Relaxed structures: Zr2Fe8SiGe3

In Zr2Fe8SiGe3, the spins of the Fe atoms were started parallel, alternating in sign from one plane of Fe to the next, or absent. Indices refer to the conventional cell of the ordered crystal (Amm2). On the tetragonal axes of the simpler crystal in which Ge and Si aren't told apart, (100) is of the type {001}. The atoms, the lattice and the sizes of the moments relaxed in each state.

Zr2Fe8SiGe3 (Amm2), spins ferromagnetic, relaxed in r2SCAN:
{"group": "Amm2", "cell": {"a": 3.884, "b": 10.012, "c": 10.056}, "sites": [["Fe", "4d", 0, 0.1249, 0.7287], ["Fe", "4d", 0, 0.1305, 0.272], ["Fe", "4e", 0.5, 0.2218, 0.873], ["Fe", "4e", 0.5, 0.2319, 0.1329], ["Ge", "2b", 0.5, 0, 0.2078], ["Ge", "4d", 0, 0.21, 0.501], ["Si", "2b", 0.5, 0, 0.7846], ["Zr", "2a", 0, 0, 0.9944], ["Zr", "2b", 0.5, 0, 0.498]]}

Zr2Fe8SiGe3 (Amm2), spins ferromagnetic, relaxed in PBEsol:
{"group": "Amm2", "cell": {"a": 3.732, "b": 9.75, "c": 9.821}, "sites": [["Fe", "4d", 0, 0.1304, 0.7244], ["Fe", "4d", 0, 0.1377, 0.2752], ["Fe", "4e", 0.5, 0.2181, 0.8656], ["Fe", "4e", 0.5, 0.2269, 0.1375], ["Ge", "2b", 0.5, 0, 0.2153], ["Ge", "4d", 0, 0.2153, 0.5], ["Si", "2b", 0.5, 0, 0.7822], ["Zr", "2a", 0, 0, 0.9973], ["Zr", "2b", 0.5, 0, 0.4998]]}

Zr2Fe8SiGe3 (Amm2), spins ferromagnetic, relaxed in HSE06:
{"group": "Amm2", "cell": {"a": 3.791, "b": 10.378, "c": 10.385}, "sites": [["Fe", "4d", 0, 0.1249, 0.724], ["Fe", "4d", 0, 0.13, 0.2765], ["Fe", "4e", 0.5, 0.2176, 0.8727], ["Fe", "4e", 0.5, 0.2258, 0.1324], ["Ge", "2b", 0.5, 0, 0.2037], ["Ge", "4d", 0, 0.206, 0.5005], ["Si", "2b", 0.5, 0, 0.7904], ["Zr", "2a", 0, 0, 0.9949], ["Zr", "2b", 0.5, 0, 0.499]]}

Zr2Fe8SiGe3 (Amm2), spins ferromagnetic, relaxed in HISS:
{"group": "Amm2", "cell": {"a": 4.154, "b": 9.954, "c": 10.123}, "sites": [["Fe", "4d", 0, 0.1254, 0.7355], ["Fe", "4d", 0, 0.1332, 0.2664], ["Fe", "4e", 0.5, 0.2361, 0.8751], ["Fe", "4e", 0.5, 0.2406, 0.1319], ["Ge", "2b", 0.5, 0, 0.2024], ["Ge", "4d", 0, 0.2078, 0.5029], ["Si", "2b", 0.5, 0, 0.7877], ["Zr", "2a", 0, 0, 0.9905], ["Zr", "2b", 0.5, 0, 0.4957]]}

Zr2Fe8SiGe3 (Amm2), spins alternating (100) planes, relaxed in r2SCAN:
{"group": "Amm2", "cell": {"a": 3.983, "b": 9.809, "c": 9.852}, "sites": [["Fe", "4d", 0, 0.1239, 0.2686], ["Fe", "4d", 0, 0.1284, 0.7301], ["Fe", "4e", 0.5, 0.2248, 0.1269], ["Fe", "4e", 0.5, 0.2328, 0.8711], ["Ge", "2b", 0.5, 0, 0.7917], ["Ge", "4d", 0, 0.2092, 0.4993], ["Si", "2b", 0.5, 0, 0.2127], ["Zr", "2a", 0, 0, 0.0034], ["Zr", "2b", 0.5, 0, 0.5002]]}

Zr2Fe8SiGe3 (Amm2), spins alternating (100) planes, relaxed in PBEsol:
{"group": "Amm2", "cell": {"a": 3.761, "b": 9.714, "c": 9.802}, "sites": [["Fe", "4d", 0, 0.1292, 0.2752], ["Fe", "4d", 0, 0.136, 0.7241], ["Fe", "4e", 0.5, 0.219, 0.1344], ["Fe", "4e", 0.5, 0.2276, 0.8638], ["Ge", "2b", 0.5, 0, 0.786], ["Ge", "4d", 0, 0.2147, 0.4996], ["Si", "2b", 0.5, 0, 0.2168], ["Zr", "2a", 0, 0, 0.0026], ["Zr", "2b", 0.5, 0, 0.5003]]}

Zr2Fe8SiGe3 (Amm2), spins alternating (100) planes, relaxed in HSE06:
{"group": "Amm2", "cell": {"a": 4.105, "b": 10.011, "c": 10.031}, "sites": [["Fe", "4d", 0, 0.1218, 0.2664], ["Fe", "4d", 0, 0.1248, 0.7325], ["Fe", "4e", 0.5, 0.227, 0.1237], ["Fe", "4e", 0.5, 0.2342, 0.875], ["Ge", "2b", 0.5, 0, 0.7936], ["Ge", "4d", 0, 0.2067, 0.4995], ["Si", "2b", 0.5, 0, 0.2104], ["Zr", "2a", 0, 0, 0.0024], ["Zr", "2b", 0.5, 0, 0.4992]]}

Zr2Fe8SiGe3 (Amm2), spins alternating (100) planes, relaxed in HISS:
{"group": "Amm2", "cell": {"a": 4.111, "b": 10.074, "c": 10.098}, "sites": [["Fe", "4d", 0, 0.1217, 0.2666], ["Fe", "4d", 0, 0.1239, 0.7315], ["Fe", "4e", 0.5, 0.227, 0.1232], ["Fe", "4e", 0.5, 0.2336, 0.8755], ["Ge", "2b", 0.5, 0, 0.7954], ["Ge", "4d", 0, 0.2059, 0.4992], ["Si", "2b", 0.5, 0, 0.2103], ["Zr", "2a", 0, 0, 0.0031], ["Zr", "2b", 0.5, 0, 0.4993]]}

Zr2Fe8SiGe3 (Amm2), no spin, relaxed in r2SCAN:
{"group": "Amm2", "cell": {"a": 3.67, "b": 9.852, "c": 9.902}, "sites": [["Fe", "4d", 0, 0.1304, 0.7203], ["Fe", "4d", 0, 0.1384, 0.2801], ["Fe", "4e", 0.5, 0.2134, 0.8641], ["Fe", "4e", 0.5, 0.2226, 0.1377], ["Ge", "2b", 0.5, 0, 0.2171], ["Ge", "4d", 0, 0.217, 0.5002], ["Si", "2b", 0.5, 0, 0.781], ["Zr", "2a", 0, 0, 0.997], ["Zr", "2b", 0.5, 0, 0.5004]]}

Zr2Fe8SiGe3 (Amm2), no spin, relaxed in PBEsol:
{"group": "Amm2", "cell": {"a": 3.66, "b": 9.812, "c": 9.86}, "sites": [["Fe", "4d", 0, 0.1308, 0.7208], ["Fe", "4d", 0, 0.1382, 0.2794], ["Fe", "4e", 0.5, 0.2142, 0.8642], ["Fe", "4e", 0.5, 0.2229, 0.1374], ["Ge", "2b", 0.5, 0, 0.217], ["Ge", "4d", 0, 0.2167, 0.5001], ["Si", "2b", 0.5, 0, 0.7812], ["Zr", "2a", 0, 0, 0.9975], ["Zr", "2b", 0.5, 0, 0.5005]]}

Zr2Fe8SiGe3 (Amm2), no spin, relaxed in HSE06:
{"group": "Amm2", "cell": {"a": 3.661, "b": 9.897, "c": 9.755}, "sites": [["Fe", "4d", 0, 0.1282, 0.725], ["Fe", "4d", 0, 0.1402, 0.2789], ["Fe", "4e", 0.5, 0.2102, 0.864], ["Fe", "4e", 0.5, 0.2215, 0.1404], ["Ge", "2b", 0.5, 0, 0.2133], ["Ge", "4d", 0, 0.2176, 0.5012], ["Si", "2b", 0.5, 0, 0.7794], ["Zr", "2a", 0, 0, 0.9954], ["Zr", "2b", 0.5, 0, 0.493]]}

Zr2Fe8SiGe3 (Amm2), no spin, relaxed in HISS:
{"group": "Amm2", "cell": {"a": 3.69, "b": 9.738, "c": 9.767}, "sites": [["Fe", "4d", 0, 0.1277, 0.7282], ["Fe", "4d", 0, 0.14, 0.2801], ["Fe", "4e", 0.5, 0.2156, 0.8653], ["Fe", "4e", 0.5, 0.2278, 0.1397], ["Ge", "2b", 0.5, 0, 0.2091], ["Ge", "4d", 0, 0.2155, 0.5021], ["Si", "2b", 0.5, 0, 0.7798], ["Zr", "2a", 0, 0, 0.9928], ["Zr", "2b", 0.5, 0, 0.4876]]}
